Relaxed structures: ZrTiO4

In ZrTiO4, every O atom was replaced by S or Se. Each began in the structure of ZrTiO4, and the atoms and the lattice relaxed within its symmetry.

ZrTiO4 (P-4m2), unstable to distortion according to a learned potential, relaxed in PBE (GPAW):
{"group": "P-4m2", "cell": {"a": 3.51, "c": 5.264}, "sites": [["O", "2g", 0, 0.5, 0.3125], ["O", "2g", 0, 0.5, 0.834], ["Ti", "1a", 0, 0, 0], ["Zr", "1c", 0.5, 0.5, 0.5]]}
